Relaxed structures: Si2N2O

In Si2N2O, one Si atom in 24 was replaced by Mo or W. All runs used one cell of 60 atoms, in which the atoms and the lattice relaxed.

Si2N2O (Cmc21), relaxed in r2SCANh:
{"group": "Cmc2_1", "cell": {"a": 8.868, "b": 5.493, "c": 4.848}, "sites": [["N", "8b", 0.2186, 0.124, 0.8447], ["O", "4a", 0, 0.2097, 0.4494], ["Si", "8b", 0.1769, 0.1505, 0.5]]}

Mo substituting for Si in Si2N2O (Cmc21), 1 in 24, spin-polarized, relaxed in HSE06:
60
Lattice="8.9635 -0.0038 -0.0109 -4.4853 8.2839 0.0265 -0.0118 0.0247 9.7517" pbc="T T T"
Si 2.917 3.596 0.018
Si 1.601 6.342 0.023
O 0.016 1.108 0.224
O 4.505 3.882 0.244
O 0.013 6.624 0.243
N 2.513 2.077 0.736
N -2.514 7.557 0.734
N 6.486 2.068 0.751
N -1.956 4.816 0.773
N 2.005 4.84 0.793
N 2.508 7.598 0.786
Si 2.907 1.93 2.403
Si 6.072 1.931 2.414
Si -1.574 4.667 2.445
Si -2.885 7.41 2.413
Si 1.593 4.681 2.457
Si 2.889 7.449 2.464
O 4.489 1.691 2.632
O 0.011 4.395 2.67
O 4.483 7.199 2.683
N 2.048 0.623 3.07
N 6.906 0.648 3.204
N 2.462 3.4 3.235
N 6.496 3.406 3.205
N -2 6.158 3.203
N 2.004 6.178 3.227
Si 7.147 0.863 4.893
Mo 1.447 0.984 4.889
Si 6.039 3.615 4.86
Si 2.955 3.671 4.882
Si -1.593 6.313 4.875
Si 1.57 6.347 4.888
O 4.503 4.128 4.977
O -0.012 6.641 5.067
O -0.321 1.422 5.206
N 6.178 2.074 5.641
N -1.927 4.791 5.642
N 2.724 2.189 5.719
N 1.975 4.86 5.662
N -2.503 7.518 5.673
N 2.447 7.614 5.669
Si -1.569 4.69 7.321
Si 1.595 4.715 7.337
Si -2.886 7.443 7.336
Si 2.892 7.474 7.332
Si 6.022 1.945 7.354
Si 2.943 1.968 7.395
O 4.478 7.177 7.54
O 0.014 4.404 7.564
O 4.484 1.633 7.77
N 1.966 0.697 8.053
N 6.995 0.701 8.061
N 2.512 3.481 8.11
N 6.464 3.452 8.076
N -1.972 6.19 8.091
N 1.983 6.222 8.103
Si 1.585 0.833 9.737
Si 7.384 0.839 9.738
Si 6.073 3.6 9.748
Si -1.579 6.343 9.756

Mo substituting for Si in Si2N2O (Cmc21), 1 in 24, spin-polarized, relaxed in PBEsol:
60
Lattice="8.9945 -0.0052 -0.0071 -4.5021 8.3037 0.0278 -0.0077 0.0285 9.7651" pbc="T T T"
Si 2.928 3.605 0.022
Si 1.601 6.359 0.024
O 0.015 1.132 0.242
O 4.518 3.91 0.265
O 0.011 6.663 0.259
N 2.53 2.078 0.738
N 6.494 2.068 0.747
N -2.537 7.571 0.734
N -1.951 4.824 0.767
N 1.998 4.848 0.79
N 2.526 7.612 0.784
Si 2.917 1.929 2.414
Si 6.087 1.931 2.417
Si -1.576 4.673 2.446
Si -2.9 7.421 2.42
Si 1.594 4.688 2.462
Si 2.901 7.462 2.468
O 4.502 1.671 2.66
O 0.01 4.379 2.693
O 4.496 7.19 2.706
N 2.047 0.619 3.079
N 6.939 0.65 3.202
N 2.481 3.411 3.237
N 6.507 3.414 3.207
N -1.995 6.172 3.203
N 1.999 6.193 3.228
Si 7.177 0.868 4.895
Mo 1.451 0.995 4.9
Si 6.058 3.627 4.869
Si 2.97 3.683 4.889
Si -1.592 6.331 4.88
Si 1.575 6.365 4.897
O 4.521 4.163 5.002
O -0.009 6.682 5.094
O -0.318 1.453 5.203
N 6.192 2.076 5.646
N -1.918 4.8 5.645
N 2.746 2.19 5.724
N 1.972 4.868 5.668
N -2.517 7.542 5.668
N 2.472 7.632 5.672
Si -1.569 4.706 7.332
Si -2.895 7.47 7.341
Si 2.91 7.493 7.343
Si 6.043 1.95 7.365
Si 2.961 1.97 7.407
Si 1.601 4.728 7.351
O 0.017 4.411 7.607
O 4.499 7.18 7.564
O 4.505 1.619 7.801
N 1.971 0.704 8.064
N 7.036 0.709 8.067
N 2.534 3.494 8.118
N 6.478 3.466 8.083
N -1.969 6.215 8.096
N 1.986 6.243 8.111
Si 1.591 0.84 9.754
Si 7.416 0.846 9.752
Si 6.093 3.614 9.763
Si -1.58 6.365 9.768

Mo substituting for Si in Si2N2O (Cmc21), 1 in 24, spin-polarized, relaxed in r2SCAN:
60
Lattice="8.9611 -0.004 -0.0116 -4.4843 8.2792 0.0278 -0.0125 0.0259 9.7476" pbc="T T T"
Si 2.918 3.596 0.018
Si 1.598 6.34 0.023
O 0.016 1.123 0.234
O 4.504 3.895 0.255
O 0.013 6.637 0.254
N 2.523 2.073 0.731
N 6.474 2.063 0.745
N -2.525 7.548 0.73
N -1.944 4.809 0.768
N 1.994 4.834 0.788
N 2.518 7.59 0.782
Si 2.908 1.927 2.401
Si 6.069 1.928 2.411
Si -1.572 4.661 2.443
Si -2.887 7.402 2.411
Si 1.59 4.677 2.455
Si 2.889 7.443 2.463
O 4.487 1.673 2.64
O 0.011 4.376 2.68
O 4.481 7.176 2.692
N 2.036 0.625 3.059
N 6.916 0.652 3.198
N 2.473 3.402 3.23
N 6.483 3.408 3.199
N -1.989 6.157 3.198
N 1.992 6.177 3.222
Si 7.145 0.865 4.889
Mo 1.443 0.988 4.888
Si 6.034 3.614 4.857
Si 2.958 3.672 4.879
Si -1.59 6.308 4.872
Si 1.567 6.345 4.886
O 4.504 4.149 4.984
O -0.013 6.655 5.077
O -0.331 1.45 5.218
N 6.159 2.068 5.634
N -1.911 4.781 5.636
N 2.745 2.186 5.713
N 1.962 4.852 5.656
N -2.518 7.502 5.666
N 2.458 7.607 5.662
Si 6.016 1.943 7.349
Si -1.566 4.686 7.319
Si 1.592 4.712 7.335
Si -2.89 7.438 7.332
Si 2.893 7.47 7.329
Si 2.946 1.965 7.391
O 0.015 4.395 7.584
O 4.476 7.159 7.551
O 4.483 1.616 7.782
N 1.955 0.701 8.043
N 7.003 0.706 8.052
N 2.523 3.483 8.102
N 6.45 3.454 8.067
N -1.963 6.191 8.083
N 1.972 6.224 8.096
Si 1.582 0.835 9.731
Si 7.383 0.841 9.732
Si 6.069 3.601 9.743
Si -1.578 6.342 9.751

Mo substituting for Si in Si2N2O (Cmc21), 1 in 24, spin-polarized, relaxed in r2SCANh:
60
Lattice="8.9436 -0.0033 -0.0121 -4.4749 8.2648 0.0277 -0.0131 0.0255 9.7295" pbc="T T T"
Si 2.912 3.589 0.017
Si 1.596 6.329 0.023
O 0.016 1.116 0.231
O 4.495 3.883 0.251
O 0.013 6.62 0.251
N 2.516 2.07 0.73
N 6.464 2.061 0.745
N -2.517 7.537 0.729
N -1.942 4.802 0.767
N 1.993 4.826 0.787
N 2.511 7.578 0.782
Si 2.902 1.925 2.396
Si 6.058 1.926 2.406
Si -1.569 4.654 2.439
Si -2.88 7.391 2.406
Si 1.588 4.67 2.451
Si 2.884 7.432 2.459
O 4.479 1.677 2.632
O 0.011 4.376 2.67
O 4.473 7.171 2.684
N 2.034 0.624 3.054
N 6.9 0.65 3.193
N 2.465 3.396 3.224
N 6.474 3.402 3.194
N -1.988 6.146 3.193
N 1.992 6.167 3.217
Si 6.023 3.608 4.848
Si 7.13 0.863 4.881
Mo 1.44 0.985 4.879
Si 2.952 3.666 4.87
Si -1.589 6.297 4.863
Si 1.564 6.333 4.877
O 4.495 4.137 4.971
O -0.013 6.638 5.064
O -0.33 1.437 5.209
N 6.148 2.066 5.624
N -1.909 4.773 5.626
N 1.96 4.845 5.646
N 2.736 2.183 5.703
N -2.512 7.49 5.657
N 2.45 7.594 5.652
Si 6.004 1.94 7.335
Si -1.563 4.678 7.305
Si 1.589 4.704 7.322
Si -2.884 7.425 7.319
Si 2.886 7.457 7.316
Si 2.939 1.962 7.377
O 4.467 7.151 7.534
O 0.015 4.391 7.566
O 4.474 1.619 7.765
N 1.952 0.699 8.028
N 6.986 0.704 8.038
N 6.44 3.448 8.052
N 2.516 3.477 8.087
N -1.96 6.18 8.069
N 1.97 6.212 8.082
Si 1.579 0.833 9.713
Si 7.367 0.839 9.714
Si 6.057 3.594 9.724
Si -1.575 6.33 9.733

W substituting for Si in Si2N2O (Cmc21), 1 in 24, spin-polarized, relaxed in HSE06:
60
Lattice="8.9642 -0.0098 -0.0088 -4.4911 8.2926 0.0294 -0.0096 0.0293 9.7542" pbc="T T T"
Si 2.914 3.596 0.026
Si 1.598 6.344 0.027
O 0.015 1.105 0.223
O 4.503 3.878 0.248
O 0.01 6.626 0.243
N 2.509 2.076 0.742
N -2.519 7.56 0.737
N 6.485 2.063 0.752
N -1.957 4.818 0.774
N 2.004 4.843 0.798
N 2.504 7.601 0.79
Si 2.902 1.926 2.41
Si 6.069 1.928 2.414
Si -1.576 4.668 2.446
Si -2.886 7.414 2.417
Si 1.592 4.683 2.462
Si 2.885 7.453 2.468
O 4.486 1.696 2.634
O 0.009 4.396 2.674
O 4.479 7.207 2.689
N 2.059 0.61 3.078
N 6.896 0.642 3.203
N 2.46 3.402 3.24
N 6.497 3.401 3.209
N -2.004 6.158 3.205
N 2.005 6.18 3.232
Si 7.133 0.865 4.89
W 1.436 0.989 4.903
Si 6.038 3.615 4.863
Si 2.955 3.679 4.886
Si -1.591 6.313 4.876
Si 1.572 6.353 4.893
O 4.504 4.133 4.978
O -0.01 6.643 5.068
O -0.337 1.453 5.176
N 6.167 2.073 5.645
N -1.925 4.792 5.645
N 2.712 2.204 5.733
N 1.979 4.87 5.67
N -2.497 7.521 5.672
N 2.446 7.625 5.672
Si -1.569 4.699 7.325
Si 1.597 4.724 7.345
Si -2.883 7.455 7.336
Si 2.892 7.484 7.337
Si 6.02 1.947 7.359
Si 2.942 1.975 7.406
O 4.479 7.19 7.537
O 0.015 4.419 7.572
O 4.484 1.639 7.778
N 1.973 0.697 8.059
N 6.998 0.702 8.063
N 2.51 3.488 8.121
N 6.466 3.453 8.08
N -1.976 6.198 8.095
N 1.986 6.231 8.109
Si 1.588 0.833 9.743
Si 7.386 0.839 9.742
Si 6.073 3.601 9.753
Si -1.582 6.351 9.76

W substituting for Si in Si2N2O (Cmc21), 1 in 24, spin-polarized, relaxed in PBEsol:
60
Lattice="8.9944 -0.0123 -0.007 -4.5086 8.3131 0.0298 -0.0077 0.031 9.7661" pbc="T T T"
Si 2.923 3.604 0.029
Si 1.597 6.362 0.025
O 0.014 1.129 0.24
O 4.515 3.905 0.269
O 0.007 6.664 0.259
N 2.525 2.075 0.745
N 6.492 2.063 0.746
N -2.542 7.575 0.736
N -1.955 4.827 0.765
N 1.997 4.852 0.792
N 2.52 7.616 0.785
Si 2.911 1.924 2.423
Si 6.083 1.927 2.416
Si -1.579 4.675 2.444
Si -2.902 7.426 2.423
Si 1.593 4.692 2.463
Si 2.897 7.467 2.47
O 4.499 1.671 2.663
O 0.008 4.385 2.692
O 4.492 7.195 2.709
N 2.053 0.608 3.092
N 6.937 0.645 3.202
N 2.481 3.416 3.237
N 6.506 3.409 3.207
N -1.999 6.172 3.202
N 1.998 6.197 3.23
Si 7.166 0.871 4.894
W 1.437 0.995 4.92
Si 6.054 3.626 4.868
Si 2.967 3.691 4.889
Si -1.59 6.329 4.877
Si 1.575 6.372 4.898
O 4.52 4.166 5.001
O -0.009 6.686 5.093
O -0.33 1.483 5.196
N 6.179 2.074 5.646
N -1.917 4.801 5.645
N 2.727 2.205 5.735
N 1.974 4.878 5.672
N -2.515 7.541 5.662
N 2.471 7.642 5.672
Si -1.571 4.711 7.333
Si -2.896 7.479 7.337
Si 2.907 7.501 7.345
Si 6.038 1.948 7.367
Si 2.955 1.976 7.416
Si 1.599 4.733 7.355
O 0.015 4.41 7.601
O 4.496 7.186 7.562
O 4.5 1.62 7.803
N 1.974 0.701 8.069
N 7.034 0.707 8.066
N 2.53 3.498 8.127
N 6.474 3.465 8.084
N -1.973 6.221 8.096
N 1.982 6.25 8.113
Si 1.591 0.837 9.758
Si 7.415 0.844 9.753
Si 6.089 3.612 9.764
Si -1.585 6.372 9.769

W substituting for Si in Si2N2O (Cmc21), 1 in 24, spin-polarized, relaxed in r2SCAN:
60
Lattice="8.9605 -0.0107 -0.0104 -4.4901 8.2871 0.0298 -0.0114 0.0289 9.7482" pbc="T T T"
Si 2.914 3.594 0.025
Si 1.594 6.342 0.025
O 0.015 1.121 0.232
O 4.501 3.89 0.258
O 0.009 6.638 0.254
N 2.518 2.07 0.737
N 6.471 2.058 0.745
N -2.53 7.551 0.732
N -1.946 4.811 0.767
N 1.991 4.836 0.791
N 2.512 7.593 0.785
Si 2.902 1.922 2.409
Si 6.064 1.924 2.41
Si -1.574 4.662 2.442
Si -2.888 7.405 2.414
Si 1.588 4.679 2.458
Si 2.885 7.447 2.465
O 4.484 1.673 2.643
O 0.009 4.377 2.682
O 4.476 7.18 2.695
N 2.044 0.612 3.07
N 6.911 0.647 3.198
N 2.471 3.405 3.231
N 6.481 3.402 3.2
N -1.992 6.156 3.197
N 1.99 6.18 3.224
Si 7.136 0.869 4.887
W 1.432 0.989 4.905
Si 6.031 3.613 4.858
Si 2.956 3.681 4.88
Si -1.589 6.307 4.87
Si 1.568 6.352 4.888
O 4.502 4.151 4.984
O -0.012 6.658 5.078
O -0.342 1.481 5.198
N 6.148 2.066 5.635
N -1.911 4.782 5.636
N 2.726 2.201 5.724
N 1.965 4.862 5.661
N -2.516 7.503 5.662
N 2.459 7.617 5.663
Si -1.567 4.691 7.319
Si 1.592 4.718 7.339
Si -2.889 7.446 7.33
Si 2.89 7.477 7.332
Si 6.012 1.942 7.351
Si 2.942 1.971 7.399
O 4.474 7.165 7.549
O 0.014 4.397 7.581
O 4.48 1.619 7.784
N 1.959 0.699 8.047
N 7.002 0.705 8.052
N 2.52 3.488 8.11
N 6.448 3.453 8.068
N -1.965 6.197 8.084
N 1.97 6.23 8.098
Si 1.583 0.833 9.735
Si 7.382 0.839 9.733
Si 6.067 3.599 9.744
Si -1.581 6.347 9.752

W substituting for Si in Si2N2O (Cmc21), 1 in 24, spin-polarized, relaxed in r2SCANh:
60
Lattice="8.9441 -0.0093 -0.0114 -4.4806 8.2734 0.0298 -0.0124 0.0283 9.7313" pbc="T T T"
Si 2.909 3.589 0.024
Si 1.593 6.332 0.025
O 0.016 1.113 0.229
O 4.494 3.879 0.254
O 0.01 6.621 0.251
N 2.512 2.068 0.735
N 6.463 2.056 0.745
N -2.521 7.54 0.73
N -1.944 4.804 0.767
N 1.992 4.829 0.791
N 2.506 7.582 0.784
Si 2.897 1.921 2.402
Si 6.055 1.923 2.406
Si -1.571 4.656 2.439
Si -2.881 7.395 2.409
Si 1.587 4.673 2.453
Si 2.88 7.436 2.461
O 4.477 1.68 2.634
O 0.009 4.379 2.673
O 4.47 7.178 2.687
N 2.043 0.613 3.063
N 6.894 0.646 3.193
N 2.463 3.398 3.227
N 6.474 3.397 3.195
N -1.992 6.146 3.193
N 1.991 6.17 3.22
Si 6.021 3.607 4.848
Si 7.119 0.866 4.88
W 1.43 0.987 4.894
Si 2.95 3.674 4.871
Si -1.588 6.297 4.862
Si 1.565 6.34 4.879
O 4.494 4.14 4.97
O -0.013 6.641 5.064
O -0.343 1.464 5.194
N 6.138 2.064 5.626
N -1.91 4.775 5.628
N 2.72 2.198 5.714
N 1.963 4.854 5.651
N -2.51 7.491 5.655
N 2.448 7.605 5.655
Si 6.001 1.94 7.338
Si -1.565 4.684 7.307
Si 1.59 4.711 7.326
Si -2.883 7.433 7.319
Si 2.884 7.465 7.319
Si 2.936 1.969 7.386
O 4.465 7.16 7.532
O 0.014 4.395 7.565
O 4.471 1.623 7.768
N 1.956 0.698 8.032
N 6.986 0.703 8.039
N 6.439 3.447 8.055
N 2.512 3.482 8.096
N -1.964 6.185 8.071
N 1.969 6.219 8.085
Si 1.58 0.831 9.717
Si 7.368 0.837 9.716
Si 6.056 3.593 9.727
Si -1.579 6.336 9.735
